Crystal record: V3FeAl2C2 (P3m1)

V3FeAl2C2 was modelled from V3CrAl2C2 (P3m1) by replacing Cr by Fe.

Method
Structure relaxed by PBEsol in the program GPAW. Also run on that structure: SCAN+rVV10 (VASP) and r2SCAN (Quantum ESPRESSO). Relaxed separately: the machine-learned potential PET-OMat-S.

Computing times, on virtual CPUs of a shared Intel Xeon server
Method | k-points | One run
PBEsol (GPAW) | 15×15×3 | 3 min on 8 CPUs
SCAN+rVV10 (VASP) | 15×15×3 | not given
r2SCAN (Quantum ESPRESSO) | 15×15×3 | not given
RPA@PBEsol (VASP) | n/a | not given
PET-OMat-S | n/a | under 1 s on 1 CPU
PBEsol+DMFT (w2dynamics) | 18×18×4 | not given
One run is the wall time to compute the 8-atom cell from scratch, at fixed geometry with those k-points, plus any analysis of its bands, orbitals and charges, which differs between methods. The RPA's time for a cell covers about twenty starts of its program, on the primitive cell and several k-meshes, which count as one run. DMFT's k-points and times are for primitive cells, which can have fewer atoms, and one run covers its bands and all the iterations of its loop.

The formation energy's elemental references include diamond-cubic C. SCAN+rVV10 is the meta-GGA SCAN with nonlocal correlation for dispersion forces. The density of states is a broadened average over interpolated bands, and can be 20% or more from the value at the Fermi level itself. The spins were started parallel, and another order may lie lower. A review of the runs doubts the spin moment per atom and density of states from r2SCAN (Quantum ESPRESSO), as the run may have ended in a false, metastable or unconverged electronic or spin state.

Structure
Trigonal, P3m1 (No. 156), with a = 2.884 Å, c = 12.754 Å
C 1c (2/3, 1/3, 0.4202), 1c (2/3, 1/3, 0.9097)
Al 1a (0, 0, 0.6761), 1b (1/3, 2/3, 0.1640)
V 1a (0, 0, 0.9967), 1a (0, 0, 0.3327), 1b (1/3, 2/3, 0.5076)
Fe 1b (1/3, 2/3, 0.8329)

Properties
Property | Method and value
Formation energy (eV/atom) | PBEsol gives −0.428, PET-OMat-S gives −0.431
Spin moment per atom (μB) | PBEsol gives 0.22, SCAN+rVV10 gives 0.24, r2SCAN gives 0.00
Volume per atom (Å³) | PBEsol gives 11.48, PET-OMat-S gives 11.67
Bulk modulus (GPa) | PET-OMat-S gives 165
Density of states at E_F (states/eV per atom) | PBEsol gives 0.54, SCAN+rVV10 gives 0.42, r2SCAN gives 0.99

It has no band gap in PBEsol, and the states at the Fermi level are mainly V d and Fe d. Dynamical mean-field theory (PBEsol+DMFT in w2dynamics; U = 6.6 eV and J = 0.82 eV on Fe d; U = 4.9 eV and J = 0.64 eV on V d) describes the paramagnet at 600 K. Such results depend on U and J. The paramagnet is a metal whose quasiparticles are damped, so its mass enhancement is rough. It has a mass enhancement of 1.6 and unscreened d moments of up to 0.8 μB.

Stability
At 0 K, PET-OMat-S finds no imaginary vibration in a supercell of 32 atoms. The RPA's numerical error is about 5 meV per atom in a crystal with a clear gap and 15 in one without (40 in a magnetic metal), or at times three times that, so it doesn't resolve smaller differences. Its formation energies count from magnetic elements whose own energies can be 0.1 to 0.2 eV per atom off. In RPA@PBEsol (VASP), at the PBEsol geometry and so with some strain energy, this crystal's formation energy from the elements is −0.399 eV/atom.